Relaxed structures: CuZn

In CuZn, one Zn atom in 16 was replaced by Nb or Hf. All runs used one cell of 32 atoms, in which the atoms and the lattice relaxed.

Nb substituting for Zn in CuZn (Pm-3m), 1 in 16, relaxed in PBEsol (VASP):
{"group": "Fm-3m", "cell": {"a": 11.723}, "sites": [["Cu", "32f", 0.1246, 0.1246, 0.1246], ["Cu", "32f", 0.1283, 0.1283, 0.3717], ["Nb", "4b", 0, 0, 0.5], ["Zn", "4a", 0, 0, 0], ["Zn", "8c", 0.25, 0.25, 0.25], ["Zn", "24d", 0, 0.25, 0.25], ["Zn", "24e", 0, 0, 0.252]]}

Hf substituting for Zn in CuZn (Pm-3m), 1 in 16, relaxed in PBEsol (VASP):
{"group": "Fm-3m", "cell": {"a": 11.749}, "sites": [["Cu", "32f", 0.1248, 0.1248, 0.1248], ["Cu", "32f", 0.1294, 0.1294, 0.3706], ["Hf", "4b", 0, 0, 0.5], ["Zn", "4a", 0, 0, 0], ["Zn", "8c", 0.25, 0.25, 0.25], ["Zn", "24d", 0, 0.25, 0.25], ["Zn", "24e", 0, 0, 0.25]]}
